Computed properties of AgV2Sb3 (P-4m2)

This crystal was built from AgHf2Sb3 (P-4m2; itself made from CuHf2Sb3 by substitution) by replacing Hf by V.

How was it computed?
Structure relaxed by PBEsol in a DFT program. Relaxed separately: the machine-learned potential PET-OMat-S and r2SCAN.

Computing times, on virtual CPUs of a shared Intel Xeon (Granite Rapids) server
Method | k-points | One run
PBEsol | 9×9×4 | 3.9 min on 1 CPU
r2SCAN | 9×9×4 | 3.2 min on 2 CPUs
PET-OMat-S | n/a | under 1 s on 1 CPU
One run is the wall time to compute the 6-atom cell from scratch, at fixed geometry with those k-points, plus any analysis of its bands, orbitals and charges, which differs between methods.

The density of states is a broadened average over interpolated bands, and can be 20% or more from the value at the Fermi level itself. Bulk AgV2Sb3 was computed with parallel spins. At its relaxed geometry under PBEsol, the lower of two antiparallel starts ends within 15 meV per magnetic atom, so the true order is left open.

Where are the atoms?
The crystal is tetragonal, P-4m2 (No. 115), with a = 3.781 Å, c = 8.012 Å. Its sites are Ag 1a (0, 0, 0); Sb 1b (1/2, 1/2, 0), 2g (0, 1/2, 0.381); V 2g (1/2, 0, 0.268).

What is known of its stability?
At 0 K, PBEsol finds no imaginary vibration at the zone centre. In PBEsol it is unstable against its elements.

What does the calculation predict?
Property | PBEsol | PET-OMat-S | r2SCAN
Formation energy (eV/atom) | 0.041 | 0.089 | 0.023
Spin moment per atom (μB) | 0.33 | n/a | 0.38
Volume per atom (Å³) | 19.09 | 19.75 | 19.90
Bulk modulus (GPa) | 109 | 98 | n/a
Density of states at E_F (states/eV per atom) | 0.57 | n/a | 0.32
Shear modulus (GPa) | 59 | 38 | n/a
Highest phonon at Γ (cm⁻¹) | 246 | 228 | n/a

It has no band gap in PBEsol, and the states at the Fermi level are mainly V d.